Relaxed structures: Sc2GeSe4

One point defect at a time was put into Sc2GeSe4: Sc vacancy (site 1 of 2); Sc vacancy (site 2 of 2); Se vacancy (site 4 of 4). The perfect cell has 28 atoms. Its lattice was held, and the atoms relaxed.

Sc2GeSe4 (R3m), relaxed in r2SCAN+D3(BJ):
{"group": "R3m", "cell": {"a": 3.803, "c": 40.679}, "sites": [["Ge", "3a", 0, 0, 0.4333], ["Sc", "3a", 0, 0, 0.5762], ["Sc", "3a", 0, 0, 0.9967], ["Se", "3a", 0, 0, 0.1333], ["Se", "3a", 0, 0, 0.2869], ["Se", "3a", 0, 0, 0.6975], ["Se", "3a", 0, 0, 0.8761]]}

Sc2GeSe4 (R3m), relaxed in rVV10:
{"group": "R3m", "cell": {"a": 3.866, "c": 40.494}, "sites": [["Ge", "3a", 0, 0, 0.5671], ["Sc", "3a", 0, 0, 0.0028], ["Sc", "3a", 0, 0, 0.4246], ["Se", "3a", 0, 0, 0.1251], ["Se", "3a", 0, 0, 0.3012], ["Se", "3a", 0, 0, 0.713], ["Se", "3a", 0, 0, 0.8662]]}

A neutral Sc vacancy (site 1 of 2) in Sc2GeSe4 (R3m), 28-atom cell, relaxed in r2SCAN+D3(BJ):
{"group": "R3m", "cell": {"a": 7.607, "c": 40.679}, "sites": [["Ge", "3a", 0, 0, 0.9285], ["Ge", "9b", 0.1672, 0.3344, 0.2627], ["Sc", "3a", 0, 0, 0.497], ["Sc", "9b", 0.0015, 0.5007, 0.0784], ["Sc", "9b", 0.1682, 0.3365, 0.8307], ["Se", "3a", 0, 0, 0.2006], ["Se", "3a", 0, 0, 0.3777], ["Se", "3a", 0, 0, 0.6296], ["Se", "3a", 0, 0, 0.7897], ["Se", "9b", 0.0005, 0.5003, 0.6288], ["Se", "9b", 0.0165, 0.5083, 0.3764], ["Se", "9b", 0.1673, 0.3346, 0.1233], ["Se", "9b", 0.1678, 0.3356, 0.5335]]}

A neutral Sc vacancy (site 1 of 2) in Sc2GeSe4 (R3m), 28-atom cell, relaxed in rVV10:
{"group": "R3m", "cell": {"a": 7.731, "c": 40.494}, "sites": [["Ge", "3a", 0, 0, 0.4294], ["Ge", "9b", 0.1675, 0.3349, 0.7644], ["Sc", "3a", 0, 0, 0.9967], ["Sc", "9b", 0.0013, 0.5007, 0.5767], ["Sc", "9b", 0.1683, 0.3365, 0.3305], ["Se", "3a", 0, 0, 0.1327], ["Se", "3a", 0, 0, 0.2887], ["Se", "3a", 0, 0, 0.701], ["Se", "3a", 0, 0, 0.8756], ["Se", "9b", 0.0011, 0.5006, 0.1311], ["Se", "9b", 0.0132, 0.5066, 0.8746], ["Se", "9b", 0.1673, 0.3347, 0.6223], ["Se", "9b", 0.1678, 0.3356, 0.0338]]}

A neutral Sc vacancy (site 2 of 2) in Sc2GeSe4 (R3m), 28-atom cell, relaxed in r2SCAN+D3(BJ):
{"group": "R3m", "cell": {"a": 7.607, "c": 40.679}, "sites": [["Ge", "3a", 0, 0, 0.4074], ["Ge", "9b", 0.1668, 0.3337, 0.7604], ["Sc", "3a", 0, 0, 0.5824], ["Sc", "9b", 0.0036, 0.5018, 0.5809], ["Sc", "9b", 0.1682, 0.3364, 0.3322], ["Se", "3a", 0, 0, 0.1268], ["Se", "3a", 0, 0, 0.2916], ["Se", "3a", 0, 0, 0.7019], ["Se", "3a", 0, 0, 0.8797], ["Se", "9b", 0.0009, 0.5004, 0.8808], ["Se", "9b", 0.0167, 0.5083, 0.1211], ["Se", "9b", 0.1672, 0.3343, 0.6251], ["Se", "9b", 0.1734, 0.3468, 0.0372]]}

A neutral Sc vacancy (site 2 of 2) in Sc2GeSe4 (R3m), 28-atom cell, relaxed in rVV10:
{"group": "R3m", "cell": {"a": 7.731, "c": 40.494}, "sites": [["Ge", "3a", 0, 0, 0.9096], ["Ge", "9b", 0.1667, 0.3335, 0.2622], ["Sc", "3a", 0, 0, 0.0807], ["Sc", "9b", 0.0039, 0.5019, 0.0791], ["Sc", "9b", 0.1678, 0.3356, 0.8323], ["Se", "3a", 0, 0, 0.2025], ["Se", "3a", 0, 0, 0.3774], ["Se", "3a", 0, 0, 0.6296], ["Se", "3a", 0, 0, 0.7906], ["Se", "9b", 0.0003, 0.5002, 0.7905], ["Se", "9b", 0.0013, 0.5006, 0.3785], ["Se", "9b", 0.0152, 0.5076, 0.6245], ["Se", "9b", 0.171, 0.342, 0.537]]}

A neutral Se vacancy (site 4 of 4) in Sc2GeSe4 (R3m), 28-atom cell, relaxed in r2SCAN+D3(BJ):
{"group": "R3m", "cell": {"a": 7.607, "c": 40.679}, "sites": [["Ge", "3a", 0, 0, 0.9331], ["Ge", "9b", 0.0188, 0.5094, 0.9309], ["Sc", "3a", 0, 0, 0.0766], ["Sc", "3a", 0, 0, 0.4968], ["Sc", "9b", 0.0005, 0.5002, 0.0774], ["Sc", "9b", 0.1681, 0.3363, 0.8299], ["Se", "3a", 0, 0, 0.3769], ["Se", "3a", 0, 0, 0.6259], ["Se", "3a", 0, 0, 0.7884], ["Se", "9b", 0.0001, 0.5001, 0.6332], ["Se", "9b", 0.0006, 0.5003, 0.1981], ["Se", "9b", 0.0008, 0.5004, 0.377], ["Se", "9b", 0.002, 0.501, 0.7879]]}

A neutral Se vacancy (site 4 of 4) in Sc2GeSe4 (R3m), 28-atom cell, relaxed in rVV10:
{"group": "R3m", "cell": {"a": 7.731, "c": 40.494}, "sites": [["Ge", "3a", 0, 0, 0.933], ["Ge", "9b", 0.018, 0.509, 0.9309], ["Sc", "3a", 0, 0, 0.0756], ["Sc", "3a", 0, 0, 0.4973], ["Sc", "9b", 0.0008, 0.5004, 0.0766], ["Sc", "9b", 0.0009, 0.5005, 0.4969], ["Se", "3a", 0, 0, 0.3757], ["Se", "3a", 0, 0, 0.6272], ["Se", "3a", 0, 0, 0.7882], ["Se", "9b", 0, 0.5, 0.6341], ["Se", "9b", 0.0003, 0.5002, 0.1993], ["Se", "9b", 0.0011, 0.5005, 0.3756], ["Se", "9b", 0.0028, 0.5014, 0.788]]}
